Relaxed structures: Zr3Ag

In Zr3Ag, one Ag atom in 8 was replaced by Cu or Cd. All runs used one cell of 32 atoms, in which the atoms and the lattice relaxed.

Zr3Ag (Pm-3n), relaxed in r2SCAN:
{"group": "Pm-3n", "cell": {"a": 5.547}, "sites": [["Ag", "2a", 0, 0, 0], ["Zr", "6d", 0, 0.25, 0.5]]}

Zr3Ag (Pm-3n), relaxed in PBEsol:
{"group": "Pm-3n", "cell": {"a": 5.478}, "sites": [["Ag", "2a", 0, 0, 0], ["Zr", "6d", 0, 0.25, 0.5]]}

Zr3Ag (Pm-3n), relaxed in HSE06:
{"group": "Pm-3n", "cell": {"a": 5.55}, "sites": [["Ag", "2a", 0, 0, 0], ["Zr", "6d", 0, 0.25, 0.5]]}

Cu substituting for Ag in Zr3Ag (Pm-3n), 1 in 8, relaxed in r2SCAN:
{"group": "Im-3", "cell": {"a": 11.068}, "sites": [["Ag", "6b", 0, 0, 0.5], ["Ag", "8c", 0.25, 0.25, 0.25], ["Cu", "2a", 0, 0, 0], ["Zr", "24g", 0, 0.1241, 0.2471], ["Zr", "24g", 0, 0.375, 0.2503]]}

Cu substituting for Ag in Zr3Ag (Pm-3n), 1 in 8, relaxed in PBEsol:
{"group": "Im-3", "cell": {"a": 10.93}, "sites": [["Ag", "6b", 0, 0, 0.5], ["Ag", "8c", 0.25, 0.25, 0.25], ["Cu", "2a", 0, 0, 0], ["Zr", "24g", 0, 0.1242, 0.247], ["Zr", "24g", 0, 0.375, 0.2504]]}

Cu substituting for Ag in Zr3Ag (Pm-3n), 1 in 8, relaxed in HSE06:
{"group": "Im-3", "cell": {"a": 11.077}, "sites": [["Ag", "6b", 0, 0, 0.5], ["Ag", "8c", 0.25, 0.25, 0.25], ["Cu", "2a", 0, 0, 0], ["Zr", "24g", 0, 0.1243, 0.2477], ["Zr", "24g", 0, 0.3749, 0.2502]]}

Cd substituting for Ag in Zr3Ag (Pm-3n), 1 in 8, relaxed in r2SCAN:
{"group": "Im-3", "cell": {"a": 11.11}, "sites": [["Ag", "6b", 0, 0, 0.5], ["Ag", "8c", 0.25, 0.25, 0.25], ["Cd", "2a", 0, 0, 0], ["Zr", "24g", 0, 0.1252, 0.252], ["Zr", "24g", 0, 0.3747, 0.2503]]}

Cd substituting for Ag in Zr3Ag (Pm-3n), 1 in 8, relaxed in PBEsol:
{"group": "Im-3", "cell": {"a": 10.972}, "sites": [["Ag", "6b", 0, 0, 0.5], ["Ag", "8c", 0.25, 0.25, 0.25], ["Cd", "2a", 0, 0, 0], ["Zr", "24g", 0, 0.1252, 0.252], ["Zr", "24g", 0, 0.3747, 0.2503]]}

Cd substituting for Ag in Zr3Ag (Pm-3n), 1 in 8, relaxed in HSE06:
{"group": "Im-3", "cell": {"a": 11.117}, "sites": [["Ag", "6b", 0, 0, 0.5], ["Ag", "8c", 0.25, 0.25, 0.25], ["Cd", "2a", 0, 0, 0], ["Zr", "24g", 0, 0.1253, 0.2519], ["Zr", "24g", 0, 0.3747, 0.2501]]}
